Crystal record: CuHg (Pm-3m)

This crystal was modelled from AgZn (Pm-3m) by replacing Ag by Cu, then replacing Zn by Hg.

How was it computed?
The geometry is from PBE (GPAW, 550 eV cutoff) under symmetry constraints. Values from the machine-learned potential PET-MAD-S 1.6, TPSS (VASP) and AM05 (VASP) follow a separate relaxation.

Computing times, on virtual CPUs of a shared server
Method | k-points | One run
PBE (GPAW) | 12×12×12 | 23 s on 2 CPUs
AM05 (VASP) | 12×12×12 | not given
TPSS (VASP) | 12×12×12 | not given
PET-MAD-S 1.6 | n/a | under 1 s on 1 CPU
One run is the wall time to compute the 2-atom cell from scratch, at fixed geometry with those k-points, plus any analysis of its bands, orbitals and charges, which differs between methods.

The Fermi velocity is from interpolated bands, which at times puts it 10 to 20% too low. The density of states is a broadened average over interpolated bands, and can be 20% or more from the value at the Fermi level itself.

What does the calculation predict?
Property | Method and value
Formation energy (eV/atom) | PBE gives 0.165, PET-MAD-S 1.6 gives 0.189, TPSS gives 0.141, AM05 gives 0.124
Volume per atom (Å³) | PBE gives 16.94, PET-MAD-S 1.6 gives 16.20, TPSS gives 16.19, AM05 gives 15.84
Bulk modulus (GPa) | PBE gives 90, PET-MAD-S 1.6 gives 101, AM05 gives 114
Density of states at E_F (states/eV per atom) | PBE gives 0.27, TPSS gives 0.26, AM05 gives 0.26
Shear modulus (GPa) | PBE gives 19, PET-MAD-S 1.6 gives 19, AM05 gives 26
Highest phonon at Γ (cm⁻¹) | PBE gives 126, PET-MAD-S 1.6 gives 136, AM05 gives 144
Mean Fermi velocity (10⁵ m/s) | PBE gives 14.0, TPSS gives 14.1, AM05 gives 14.0

It has no band gap in PBE. Local-orbital PBEsol in the program SIESTA disagrees on the formation energy, giving −0.112 eV/atom.

What is known of its stability?
At 0 K, PBE finds no imaginary vibration at the zone centre. In PBE it is unstable against its elements.

Where are the atoms?
data_CuHg
_symmetry_space_group_name_H-M 'Pm-3m'
_symmetry_Int_Tables_number 221
_cell_length_a 3.236
_cell_length_b 3.236
_cell_length_c 3.236
_cell_angle_alpha 90
_cell_angle_beta 90
_cell_angle_gamma 90
loop_
_atom_site_label
_atom_site_fract_x
_atom_site_fract_y
_atom_site_fract_z
Hg1 0.5 0.5 0.5
Cu1 0 0 0